Relaxed structures: Ti2MnSe3S3

In Ti2MnSe3S3, every Ti atom was replaced by Sn or Hf. Each began in the structure of Ti2MnSe3S3, and the atoms and the lattice relaxed within its symmetry.

Ti2MnSe3S3 (Cm), spin-polarized, relaxed in rVV10:
{"group": "Cm", "cell": {"a": 13.259, "b": 3.48, "c": 8.437, "beta": 107.62}, "sites": [["Mn", "2a", 0.003, 0, 0.0044], ["S", "2a", 0.1288, 0.5, 0.0315], ["S", "2a", 0.2019, 0.5, 0.6356], ["S", "2a", 0.3002, 0, 0.3582], ["Se", "2a", 0.0204, 0, 0.3094], ["Se", "2a", 0.3628, 0, 0.9763], ["Se", "2a", 0.4829, 0.5, 0.6982], ["Ti", "2a", 0.1688, 0.5, 0.3294], ["Ti", "2a", 0.3312, 0, 0.6571]]}

Hf2MnSe3S3 (Cm), held on the lattice of Ti2MnSe3S3, spin-polarized, relaxed in rVV10:
{"group": "Cm", "cell": {"a": 13.26, "b": 3.48, "c": 8.437, "beta": 107.62}, "sites": [["Hf", "2a", 0.1652, 0.5, 0.3234], ["Hf", "2a", 0.3364, 0, 0.6671], ["Mn", "2a", 0.0017, 0, 0.0025], ["S", "2a", 0.1266, 0.5, 0.0171], ["S", "2a", 0.1965, 0.5, 0.6406], ["S", "2a", 0.3059, 0, 0.3544], ["Se", "2a", 0.0118, 0, 0.3061], ["Se", "2a", 0.3636, 0, 0.9892], ["Se", "2a", 0.4923, 0.5, 0.6997]]}
